Relaxed structures: Sb

In pure Sb, one Sb atom in 32 was replaced by Ge, Sn or Te. All runs used one cell of 32 atoms, in which the atoms and the lattice relaxed.

Sn substituting for Sb in Sb (R-3m), 1 in 32, relaxed in PBEsol (VASP):
{"group": "R3m", "cell": {"a": 17.234, "c": 11.117}, "sites": [["Sb", "3a", 0, 0, 0.7357], ["Sb", "9b", 0.0003, 0.5002, 0.2628], ["Sb", "9b", 0.0823, 0.1647, 0.4016], ["Sb", "9b", 0.0833, 0.1666, 0.9312], ["Sb", "9b", 0.1664, 0.0832, 0.0703], ["Sb", "9b", 0.1667, 0.0834, 0.5976], ["Sb", "9b", 0.1668, 0.3336, 0.0692], ["Sb", "18c", 0.0006, 0.2502, 0.7362], ["Sb", "18c", 0.0007, 0.25, 0.2652], ["Sn", "3a", 0, 0, 0.2573]]}

Te substituting for Sb in Sb (R-3m), 1 in 32, relaxed in r2SCAN (VASP):
{"group": "R3m", "cell": {"a": 17.398, "c": 11.55}, "sites": [["Sb", "3a", 0, 0, 0.7332], ["Sb", "9b", 0.0001, 0.5001, 0.7329], ["Sb", "9b", 0.0028, 0.5014, 0.262], ["Sb", "9b", 0.0829, 0.1658, 0.9366], ["Sb", "9b", 0.0868, 0.1737, 0.4036], ["Sb", "9b", 0.1662, 0.0831, 0.6011], ["Sb", "9b", 0.1664, 0.0832, 0.067], ["Sb", "18c", 0.0005, 0.2512, 0.269], ["Sb", "18c", 0.0011, 0.2495, 0.7304], ["Te", "3a", 0, 0, 0.2608]]}
